Relaxed structures: TiHf2NbO8

The amount of F in TiHf2NbO8 was varied, by putting it in place of one O atom (next to 2 Hf and 1 Nb) in cells of 48, 24 and 12 atoms. In each cell the atoms and the lattice relaxed.

F substituting for O (next to 2 Hf and 1 Nb) in TiHf2NbO8 (C2/m), 3.12% F, relaxed in LDA:
48
Lattice="0.0004 6.1716 -4.7386 -0.0004 6.1716 4.7386 9.4847 0 -0.0009" pbc="T T T"
Ti 9.474 6.172 -4.724
O 6.172 6.172 -3.357
O 1.43 6.172 -3.318
Hf 2.31 4.563 -2.429
Hf 7.092 4.634 -2.392
Hf 7.092 7.71 -2.392
Hf 2.31 7.781 -2.429
O 3.308 3.092 -1.4
O 8.082 3.12 -1.426
F 3.327 6.172 -1.424
O 8.051 6.172 -1.405
O 8.082 9.224 -1.426
O 3.308 9.251 -1.4
O 0.909 1.523 -0.899
O 5.659 1.582 -0.917
O 0.936 4.674 -0.902
O 5.604 4.655 -0.942
O 0.936 7.669 -0.902
O 5.604 7.689 -0.942
O 0.909 10.82 -0.899
O 5.659 10.761 -0.917
Ti 4.726 3.062 0.007
Nb 9.483 3.102 -0.029
Ti 9.464 6.172 0.003
Nb 9.483 9.241 -0.029
Ti 4.726 9.281 0.007
Nb 4.86 6.172 0.105
O 3.841 1.532 0.949
O 8.59 1.552 0.911
O 8.581 4.637 0.913
O 3.809 4.667 0.877
O 3.809 7.676 0.877
O 8.581 7.706 0.913
O 3.841 10.812 0.949
O 8.59 10.791 0.911
O 1.411 3.112 1.41
O 6.155 3.111 1.398
O 1.401 6.172 1.424
O 1.411 9.231 1.41
O 6.155 9.232 1.398
O 6.195 6.172 1.451
Hf 2.374 4.649 2.378
Hf 7.154 4.608 2.405
Hf 2.374 7.694 2.378
Hf 7.154 7.735 2.405
O 3.346 6.172 3.321
O 8.073 6.172 3.361
Nb 4.762 6.172 4.718

F substituting for O (next to 2 Hf and 1 Nb) in TiHf2NbO8 (C2/m), 6.25% F, relaxed in LDA:
24
Lattice="0 -6.1838 0 -4.7525 3.0919 -4.7629 4.7123 3.0919 -4.7228" pbc="T T T"
Nb -0.027 3.092 -9.417
O 1.35 3.092 -8.065
Hf -2.388 -1.546 -7.102
Hf -2.388 1.546 -7.102
O -1.349 3.092 -6.205
O -1.462 0 -6.084
O 0.946 -1.43 -5.615
O 0.946 1.43 -5.615
Nb 0.083 3.092 -4.793
Ti -0.054 0 -4.662
O 3.776 -1.568 -3.857
O 3.776 1.568 -3.857
O -0.9 -1.631 -3.791
O -0.9 1.631 -3.791
O -3.343 -3.092 -3.369
O 1.456 -3.092 -3.336
O 1.379 0 -3.261
Hf -2.433 -1.512 -2.442
Hf -2.433 1.512 -2.442
O -1.443 0 -1.458
F -1.433 -3.092 -1.446
O 0.857 -4.618 -0.929
O 0.857 -1.566 -0.929
Ti -0.026 0 -0.055

F substituting for O (next to 2 Hf and 1 Nb) in TiHf2NbO8 (C2/m), 12.5% F, relaxed in LDA:
12
Lattice="-0.089 0 -4.7452 -4.672 -3.1095 -0.0897 -4.672 3.1095 -0.0897" pbc="T T T"
Ti -0.265 0 -4.665
O -5.617 -1.441 -3.914
O -5.617 1.441 -3.914
O -3.189 0 -3.601
O -8.102 0 -3.372
Hf -2.494 -1.511 -2.463
Hf -2.494 1.511 -2.463
F -6.053 0 -1.595
O -1.462 0 -1.404
O -3.75 -1.751 -0.887
O -3.75 1.751 -0.887
Nb -4.459 0 -0.204
